Relaxed structures: Nb

In pure Nb, one Nb atom in 32 was replaced by Al or Zn. All runs used one cell of 32 atoms, in which the atoms and the lattice relaxed.

Nb (Im-3m), relaxed in vdW-DF3-opt1 (Quantum ESPRESSO):
{"group": "Im-3m", "cell": {"a": 3.279}, "sites": [["Nb", "2a", 0, 0, 0]]}

Nb (Im-3m), relaxed in r2SCAN+SOC (our DFT code):
{"group": "Im-3m", "cell": {"a": 3.304}, "sites": [["Nb", "2a", 0, 0, 0]]}

Al substituting for Nb in Nb (Im-3m), 1 in 32, relaxed in r2SCAN (our DFT code):
{"group": "Fm-3m", "cell": {"a": 13.192}, "sites": [["Al", "4a", 0, 0, 0], ["Nb", "4b", 0, 0, 0.5], ["Nb", "8c", 0.25, 0.25, 0.25], ["Nb", "24d", 0, 0.25, 0.25], ["Nb", "24e", 0, 0, 0.2464], ["Nb", "32f", 0.1252, 0.1252, 0.1252], ["Nb", "32f", 0.1255, 0.1255, 0.3745]]}

Al substituting for Nb in Nb (Im-3m), 1 in 32, relaxed in PBEsol (our DFT code):
{"group": "Fm-3m", "cell": {"a": 13.068}, "sites": [["Al", "4a", 0, 0, 0], ["Nb", "4b", 0, 0, 0.5], ["Nb", "8c", 0.25, 0.25, 0.25], ["Nb", "24d", 0, 0.25, 0.25], ["Nb", "24e", 0, 0, 0.2463], ["Nb", "32f", 0.1252, 0.1252, 0.1252], ["Nb", "32f", 0.1255, 0.1255, 0.3745]]}

Al substituting for Nb in Nb (Im-3m), 1 in 32, relaxed in vdW-DF3-opt1 (Quantum ESPRESSO):
{"group": "Fm-3m", "cell": {"a": 13.1}, "sites": [["Al", "4a", 0, 0, 0], ["Nb", "4b", 0, 0, 0.5], ["Nb", "8c", 0.25, 0.25, 0.25], ["Nb", "24d", 0, 0.25, 0.25], ["Nb", "24e", 0, 0, 0.2462], ["Nb", "32f", 0.1252, 0.1252, 0.1252], ["Nb", "32f", 0.1255, 0.1255, 0.3745]]}

Al substituting for Nb in Nb (Im-3m), 1 in 32, relaxed in r2SCAN+SOC (our DFT code):
{"group": "Fm-3m", "cell": {"a": 13.191}, "sites": [["Al", "4a", 0, 0, 0], ["Nb", "4b", 0, 0, 0.5], ["Nb", "8c", 0.25, 0.25, 0.25], ["Nb", "24d", 0, 0.25, 0.25], ["Nb", "24e", 0, 0, 0.2464], ["Nb", "32f", 0.1253, 0.1253, 0.1253], ["Nb", "32f", 0.1255, 0.1255, 0.3745]]}

Al substituting for Nb in Nb (Im-3m), 1 in 32, relaxed in HSE06 (our DFT code):
{"group": "Fm-3m", "cell": {"a": 13.145}, "sites": [["Al", "4a", 0, 0, 0], ["Nb", "4b", 0, 0, 0.5], ["Nb", "8c", 0.25, 0.25, 0.25], ["Nb", "24d", 0, 0.25, 0.25], ["Nb", "24e", 0, 0, 0.2474], ["Nb", "32f", 0.1253, 0.1253, 0.1253], ["Nb", "32f", 0.1258, 0.1258, 0.3742]]}

Al substituting for Nb in Nb (Im-3m), 1 in 32, relaxed in HISS (our DFT code):
{"group": "Fm-3m", "cell": {"a": 13.159}, "sites": [["Al", "4a", 0, 0, 0], ["Nb", "4b", 0, 0, 0.5], ["Nb", "8c", 0.25, 0.25, 0.25], ["Nb", "24d", 0, 0.25, 0.25], ["Nb", "24e", 0, 0, 0.2526], ["Nb", "32f", 0.1253, 0.1253, 0.1253], ["Nb", "32f", 0.1267, 0.1267, 0.3733]]}

Zn substituting for Nb in Nb (Im-3m), 1 in 32, relaxed in r2SCAN (our DFT code):
{"group": "Fm-3m", "cell": {"a": 13.187}, "sites": [["Nb", "4b", 0, 0, 0.5], ["Nb", "8c", 0.25, 0.25, 0.25], ["Nb", "24d", 0, 0.25, 0.25], ["Nb", "24e", 0, 0, 0.2495], ["Nb", "32f", 0.1245, 0.1245, 0.1245], ["Nb", "32f", 0.1262, 0.1262, 0.3738], ["Zn", "4a", 0, 0, 0]]}

Zn substituting for Nb in Nb (Im-3m), 1 in 32, relaxed in PBEsol (our DFT code):
{"group": "Fm-3m", "cell": {"a": 13.059}, "sites": [["Nb", "4b", 0, 0, 0.5], ["Nb", "8c", 0.25, 0.25, 0.25], ["Nb", "24d", 0, 0.25, 0.25], ["Nb", "24e", 0, 0, 0.2482], ["Nb", "32f", 0.1247, 0.1247, 0.1247], ["Nb", "32f", 0.1259, 0.1259, 0.3741], ["Zn", "4a", 0, 0, 0]]}

Zn substituting for Nb in Nb (Im-3m), 1 in 32, relaxed in vdW-DF3-opt1 (Quantum ESPRESSO):
{"group": "Fm-3m", "cell": {"a": 13.088}, "sites": [["Nb", "4b", 0, 0, 0.5], ["Nb", "8c", 0.25, 0.25, 0.25], ["Nb", "24d", 0, 0.25, 0.25], ["Nb", "24e", 0, 0, 0.2476], ["Nb", "32f", 0.1246, 0.1246, 0.1246], ["Nb", "32f", 0.1258, 0.1258, 0.3742], ["Zn", "4a", 0, 0, 0]]}

Zn substituting for Nb in Nb (Im-3m), 1 in 32, relaxed in r2SCAN+SOC (our DFT code):
{"group": "Fm-3m", "cell": {"a": 13.186}, "sites": [["Nb", "4b", 0, 0, 0.5], ["Nb", "8c", 0.25, 0.25, 0.25], ["Nb", "24d", 0, 0.25, 0.25], ["Nb", "24e", 0, 0, 0.2507], ["Nb", "32f", 0.124, 0.124, 0.124], ["Nb", "32f", 0.1266, 0.1266, 0.3734], ["Zn", "4a", 0, 0, 0]]}

Zn substituting for Nb in Nb (Im-3m), 1 in 32, relaxed in HSE06 (our DFT code):
{"group": "Fm-3m", "cell": {"a": 13.147}, "sites": [["Nb", "4b", 0, 0, 0.5], ["Nb", "8c", 0.25, 0.25, 0.25], ["Nb", "24d", 0, 0.25, 0.25], ["Nb", "24e", 0, 0, 0.2536], ["Nb", "32f", 0.1242, 0.1242, 0.1242], ["Nb", "32f", 0.1271, 0.1271, 0.3729], ["Zn", "4a", 0, 0, 0]]}

Zn substituting for Nb in Nb (Im-3m), 1 in 32, relaxed in HISS (our DFT code):
{"group": "Fm-3m", "cell": {"a": 13.152}, "sites": [["Nb", "4b", 0, 0, 0.5], ["Nb", "8c", 0.25, 0.25, 0.25], ["Nb", "24d", 0, 0.25, 0.25], ["Nb", "24e", 0, 0, 0.2556], ["Nb", "32f", 0.124, 0.124, 0.124], ["Nb", "32f", 0.1273, 0.1273, 0.3727], ["Zn", "4a", 0, 0, 0]]}
